Relaxed structures: CdZnSn2O6

In CdZnSn2O6, every Cd atom was replaced by Mg, Cu or Hg. Each began in the structure of CdZnSn2O6, and the atoms and the lattice relaxed within its symmetry.

CuZnSn2O6 (R3), held on the lattice of CdZnSn2O6, spin-polarized, relaxed in PBE (VASP):
{"group": "R3", "cell": {"a": 5.478, "c": 14.703}, "sites": [["Cu", "3a", 0, 0, 0.3613], ["O", "9b", 0.0066, 0.3083, 0.755], ["O", "9b", 0.0364, 0.677, 0.9148], ["Sn", "3a", 0, 0, 0.1514], ["Sn", "3a", 0, 0, 0.8478], ["Zn", "3a", 0, 0, 0.63]]}
